Computed properties of PtIrGe (F-43m)

This crystal was derived from PtNiGe (I-4m2; itself made from Pt2Si by substitution) by replacing Ni by Ir.

GPAW relaxed the cell in PBEsol, with GPAW's PBE PAW data sets, plane waves to 650 eV, Gaussian smearing of 0.1 eV. A copy was also relaxed with the machine-learned potential PET-OMat-S.

Computing times, on virtual CPUs of a shared server
Method | k-points | One run
PBEsol (GPAW) | 13×13×13 | 2.5 min on 2 CPUs
r2SCAN+rVV10 (VASP) | 13×13×13 | not given
PET-OMat-S | n/a | under 1 s on 1 CPU
One run is the wall time to compute the 3-atom cell from scratch, at fixed geometry with those k-points, plus any analysis of its bands, orbitals and charges, which differs between methods.

The plasma energy is the unscreened one, from the bands' slopes on the Fermi surface, which was sampled on a fine grid of its own, and not on the k-mesh. It is not the plasmon's energy, which is shifted by transitions between bands. Among metals that have been measured, Drude fits to optical data mostly come within 10% of such values for simple and noble metals. They are up to about 40% lower for transition metals and their compounds, and lower still for strongly correlated ones. Spin-orbit coupling can matter with Ir and Pt: in tests on metals with 5d elements, it lowered the plasma energy by 5% typically and 17% at most. The product ρλ of resistivity and mean free path follows from the Fermi surface alone, which was sampled on a fine grid of its own, and not on the k-mesh. It assumes one mean free path λ for all electrons, and gives neither ρ nor λ by itself. The smaller it is, the less resistivity a thin film's or wire's surfaces add. As a guide to real films it is rough: among metals that have been measured, fits to resistivity against thickness match it for some, and are larger for most, at times tenfold. Spin-orbit coupling can matter with Ir and Pt: in tests on W and Pt, it raised ρλ by 10 to 25%.

Property | Method and value
Formation energy (eV/atom) | PBEsol gives −0.248, PET-OMat-S gives −0.271
Volume per atom (Å³) | PBEsol gives 15.88, PET-OMat-S gives 16.44
Drude plasma energy (mean over directions), in eV | PBEsol gives 7.10
Resistivity times mean free path, ρλ (mean over directions), in 10⁻¹⁶ Ω m² | PBEsol gives 9.8

It has no band gap in PBEsol, and the states at the Fermi level are mainly Ir d and Pt d.

At 0 K, PET-OMat-S finds no imaginary vibration in a supercell of 24 atoms.

data_PtIrGe
_symmetry_space_group_name_H-M 'F-43m'
_symmetry_Int_Tables_number 216
_cell_length_a 5.755
_cell_length_b 5.755
_cell_length_c 5.755
_cell_angle_alpha 90
_cell_angle_beta 90
_cell_angle_gamma 90
loop_
_atom_site_label
_atom_site_fract_x
_atom_site_fract_y
_atom_site_fract_z
Ir1 0.25 0.25 0.25
Ge1 0 0 0
Pt1 0.25 0.25 0.75